Relaxed structures: SrPtZn

In SrPtZn, every Zn atom was replaced by Cu or Ga. Each began in the structure of SrPtZn, and the atoms and the lattice relaxed within its symmetry.

SrPtZn (P-6m2), relaxed in WC (Quantum ESPRESSO):
{"group": "P-6m2", "cell": {"a": 4.341, "c": 4.206}, "sites": [["Pt", "1d", "1/3", "2/3", 0.5], ["Sr", "1a", 0, 0, 0], ["Zn", "1f", "2/3", "1/3", 0.5]]}

SrPtZn (P-6m2), relaxed in r2SCAN+SOC (VASP):
{"group": "P-6m2", "cell": {"a": 4.352, "c": 4.329}, "sites": [["Pt", "1d", "1/3", "2/3", 0.5], ["Sr", "1a", 0, 0, 0], ["Zn", "1f", "2/3", "1/3", 0.5]]}

SrPtZn (P-6m2), relaxed in mBEEF (VASP):
{"group": "P-6m2", "cell": {"a": 4.356, "c": 4.402}, "sites": [["Pt", "1d", "1/3", "2/3", 0.5], ["Sr", "1a", 0, 0, 0], ["Zn", "1f", "2/3", "1/3", 0.5]]}

SrPtZn (P-6m2), relaxed in vdW-DF-C09 (SIESTA):
{"group": "P-6m2", "cell": {"a": 4.366, "c": 4.177}, "sites": [["Pt", "1d", "1/3", "2/3", 0.5], ["Sr", "1a", 0, 0, 0], ["Zn", "1f", "2/3", "1/3", 0.5]]}

SrPtCu (P-6m2), relaxed in PBEsol (our DFT code):
{"group": "P-6m2", "cell": {"a": 4.251, "c": 4.174}, "sites": [["Cu", "1f", "2/3", "1/3", 0.5], ["Pt", "1d", "1/3", "2/3", 0.5], ["Sr", "1a", 0, 0, 0]]}

SrPtCu (P-6m2), relaxed in WC (Quantum ESPRESSO):
{"group": "P-6m2", "cell": {"a": 4.256, "c": 4.161}, "sites": [["Cu", "1f", "2/3", "1/3", 0.5], ["Pt", "1d", "1/3", "2/3", 0.5], ["Sr", "1a", 0, 0, 0]]}

SrPtCu (P-6m2), relaxed in r2SCAN+SOC (VASP):
{"group": "P-6m2", "cell": {"a": 4.276, "c": 4.254}, "sites": [["Cu", "1f", "2/3", "1/3", 0.5], ["Pt", "1d", "1/3", "2/3", 0.5], ["Sr", "1a", 0, 0, 0]]}

SrPtCu (P-6m2), relaxed in mBEEF (VASP):
{"group": "P-6m2", "cell": {"a": 4.271, "c": 4.277}, "sites": [["Cu", "1f", "2/3", "1/3", 0.5], ["Pt", "1d", "1/3", "2/3", 0.5], ["Sr", "1a", 0, 0, 0]]}

SrPtCu (P-6m2), relaxed in vdW-DF-C09 (SIESTA):
{"group": "P-6m2", "cell": {"a": 4.264, "c": 4.164}, "sites": [["Cu", "1f", "2/3", "1/3", 0.5], ["Pt", "1d", "1/3", "2/3", 0.5], ["Sr", "1a", 0, 0, 0]]}

SrPtGa (P-6m2), relaxed in PBEsol (our DFT code):
{"group": "P-6m2", "cell": {"a": 4.289, "c": 4.45}, "sites": [["Ga", "1f", "2/3", "1/3", 0.5], ["Pt", "1d", "1/3", "2/3", 0.5], ["Sr", "1a", 0, 0, 0]]}

SrPtGa (P-6m2), relaxed in WC (Quantum ESPRESSO):
{"group": "P-6m2", "cell": {"a": 4.304, "c": 4.407}, "sites": [["Ga", "1f", "2/3", "1/3", 0.5], ["Pt", "1d", "1/3", "2/3", 0.5], ["Sr", "1a", 0, 0, 0]]}

SrPtGa (P-6m2), relaxed in r2SCAN+SOC (VASP):
{"group": "P-6m2", "cell": {"a": 4.296, "c": 4.565}, "sites": [["Ga", "1f", "2/3", "1/3", 0.5], ["Pt", "1d", "1/3", "2/3", 0.5], ["Sr", "1a", 0, 0, 0]]}

SrPtGa (P-6m2), relaxed in mBEEF (VASP):
{"group": "P-6m2", "cell": {"a": 4.285, "c": 4.613}, "sites": [["Ga", "1f", "2/3", "1/3", 0.5], ["Pt", "1d", "1/3", "2/3", 0.5], ["Sr", "1a", 0, 0, 0]]}

SrPtGa (P-6m2), relaxed in vdW-DF-C09 (SIESTA):
{"group": "P-6m2", "cell": {"a": 4.346, "c": 4.301}, "sites": [["Ga", "1f", "2/3", "1/3", 0.5], ["Pt", "1d", "1/3", "2/3", 0.5], ["Sr", "1a", 0, 0, 0]]}

SrPtCu (P-6m2), held on the lattice of SrPtZn, relaxed in r2SCAN (our DFT code):
{"group": "P-6m2", "cell": {"a": 4.35, "c": 4.321}, "sites": [["Cu", "1f", "2/3", "1/3", 0.5], ["Pt", "1d", "1/3", "2/3", 0.5], ["Sr", "1a", 0, 0, 0]]}

SrPtCu (P-6m2), held on the lattice of SrPtZn, relaxed in PBEsol (our DFT code):
{"group": "P-6m2", "cell": {"a": 4.335, "c": 4.22}, "sites": [["Cu", "1f", "2/3", "1/3", 0.5], ["Pt", "1d", "1/3", "2/3", 0.5], ["Sr", "1a", 0, 0, 0]]}

SrPtCu (P-6m2), held on the lattice of SrPtZn, relaxed in WC (Quantum ESPRESSO):
{"group": "P-6m2", "cell": {"a": 4.341, "c": 4.206}, "sites": [["Cu", "1f", "2/3", "1/3", 0.5], ["Pt", "1d", "1/3", "2/3", 0.5], ["Sr", "1a", 0, 0, 0]]}

SrPtCu (P-6m2), held on the lattice of SrPtZn, relaxed in r2SCAN+SOC (VASP):
{"group": "P-6m2", "cell": {"a": 4.352, "c": 4.329}, "sites": [["Cu", "1f", "2/3", "1/3", 0.5], ["Pt", "1d", "1/3", "2/3", 0.5], ["Sr", "1a", 0, 0, 0]]}

SrPtCu (P-6m2), held on the lattice of SrPtZn, relaxed in mBEEF (VASP):
{"group": "P-6m2", "cell": {"a": 4.356, "c": 4.402}, "sites": [["Cu", "1f", "2/3", "1/3", 0.5], ["Pt", "1d", "1/3", "2/3", 0.5], ["Sr", "1a", 0, 0, 0]]}

SrPtCu (P-6m2), held on the lattice of SrPtZn, relaxed in vdW-DF-C09 (SIESTA):
{"group": "P-6m2", "cell": {"a": 4.366, "c": 4.177}, "sites": [["Cu", "1f", "2/3", "1/3", 0.5], ["Pt", "1d", "1/3", "2/3", 0.5], ["Sr", "1a", 0, 0, 0]]}
